Relaxed structures: Ga3P2As

A uniaxial stress strained Ga3P2As along [001]. Positive strain is tensile. The atoms and the rest of the lattice relaxed, so that the only stress is the imposed one.

Ga3P2As (Imm2), relaxed in PBE (VASP):
{"group": "Imm2", "cell": {"a": 3.948, "b": 11.843, "c": 5.582}, "sites": [["As", "2b", 0, 0.5, 0.7508], ["Ga", "2a", 0, 0, 0.9877], ["Ga", "4d", 0, 0.3286, 0.0061], ["P", "4d", 0, 0.1675, 0.7497]]}

Ga3P2As (Imm2), relaxed in r2SCAN (GPAW):
{"group": "Imm2", "cell": {"a": 3.921, "b": 11.76, "c": 5.542}, "sites": [["As", "2b", 0, 0.5, 0.7507], ["Ga", "2a", 0, 0, 0.9896], ["Ga", "4d", 0, 0.3293, 0.0052], ["P", "4d", 0, 0.1674, 0.7497]]}

Ga3P2As (Imm2), -2.4% uniaxial strain along [001], relaxed in PBE (VASP):
{"group": "Imm2", "cell": {"a": 3.978, "b": 11.931, "c": 5.448}, "sites": [["As", "2b", 0, 0.5, 0.7511], ["Ga", "2a", 0, 0, 0.9878], ["Ga", "4d", 0, 0.3285, 0.0061], ["P", "4d", 0, 0.1673, 0.7495]]}

Ga3P2As (Imm2), -2.4% uniaxial strain along [001], relaxed in r2SCAN (GPAW):
{"group": "Imm2", "cell": {"a": 3.951, "b": 11.85, "c": 5.41}, "sites": [["As", "2b", 0, 0.5, 0.7509], ["Ga", "2a", 0, 0, 0.9896], ["Ga", "4d", 0, 0.3293, 0.0052], ["P", "4d", 0, 0.1673, 0.7496]]}

Ga3P2As (Imm2), -1.2% uniaxial strain along [001], relaxed in PBE (VASP):
{"group": "Imm2", "cell": {"a": 3.963, "b": 11.886, "c": 5.515}, "sites": [["As", "2b", 0, 0.5, 0.7509], ["Ga", "2a", 0, 0, 0.9877], ["Ga", "4d", 0, 0.3285, 0.0061], ["P", "4d", 0, 0.1674, 0.7496]]}

Ga3P2As (Imm2), -1.2% uniaxial strain along [001], relaxed in r2SCAN (GPAW):
{"group": "Imm2", "cell": {"a": 3.935, "b": 11.804, "c": 5.476}, "sites": [["As", "2b", 0, 0.5, 0.7508], ["Ga", "2a", 0, 0, 0.9896], ["Ga", "4d", 0, 0.3293, 0.0052], ["P", "4d", 0, 0.1673, 0.7496]]}

Ga3P2As (Imm2), +1.2% uniaxial strain along [001], relaxed in PBE (VASP):
{"group": "Imm2", "cell": {"a": 3.934, "b": 11.802, "c": 5.649}, "sites": [["As", "2b", 0, 0.5, 0.7507], ["Ga", "2a", 0, 0, 0.9878], ["Ga", "4d", 0, 0.3286, 0.0061], ["P", "4d", 0, 0.1675, 0.7497]]}

Ga3P2As (Imm2), +1.2% uniaxial strain along [001], relaxed in r2SCAN (GPAW):
{"group": "Imm2", "cell": {"a": 3.906, "b": 11.717, "c": 5.609}, "sites": [["As", "2b", 0, 0.5, 0.7506], ["Ga", "2a", 0, 0, 0.9897], ["Ga", "4d", 0, 0.3293, 0.0052], ["P", "4d", 0, 0.1674, 0.7497]]}

Ga3P2As (Imm2), +2.4% uniaxial strain along [001], relaxed in PBE (VASP):
{"group": "Imm2", "cell": {"a": 3.921, "b": 11.763, "c": 5.716}, "sites": [["As", "2b", 0, 0.5, 0.7506], ["Ga", "2a", 0, 0, 0.9878], ["Ga", "4d", 0, 0.3286, 0.006], ["P", "4d", 0, 0.1676, 0.7498]]}

Ga3P2As (Imm2), +2.4% uniaxial strain along [001], relaxed in r2SCAN (GPAW):
{"group": "Imm2", "cell": {"a": 3.893, "b": 11.677, "c": 5.676}, "sites": [["As", "2b", 0, 0.5, 0.7505], ["Ga", "2a", 0, 0, 0.9897], ["Ga", "4d", 0, 0.3294, 0.0051], ["P", "4d", 0, 0.1675, 0.7498]]}

Ga3P2As (Imm2), +2.4% uniaxial strain along [001], other dimensions held, relaxed in PBE (VASP):
{"group": "Imm2", "cell": {"a": 3.948, "b": 11.843, "c": 5.716}, "sites": [["As", "2b", 0, 0.5, 0.7505], ["Ga", "2a", 0, 0, 0.9879], ["Ga", "4d", 0, 0.3286, 0.006], ["P", "4d", 0, 0.1676, 0.7498]]}

Ga3P2As (Imm2), +2.4% uniaxial strain along [001], other dimensions held, relaxed in r2SCAN (GPAW):
{"group": "Imm2", "cell": {"a": 3.921, "b": 11.76, "c": 5.676}, "sites": [["As", "2b", 0, 0.5, 0.7505], ["Ga", "2a", 0, 0, 0.9897], ["Ga", "4d", 0, 0.3294, 0.0051], ["P", "4d", 0, 0.1674, 0.7498]]}
